Relaxed structures: Mn3Al

In Mn3Al, every Mn atom was replaced by Cr, Fe or Cu. Each began in the structure of Mn3Al, and the atoms and the lattice relaxed within its symmetry.

Cr3Al (Fm-3m), spin-polarized, relaxed in PBE (VASP) (doubtful):
{"group": "Fm-3m", "cell": {"a": 5.913}, "sites": [["Al", "4b", 0, 0, 0.5], ["Cr", "4a", 0, 0, 0], ["Cr", "8c", 0.25, 0.25, 0.25]]}
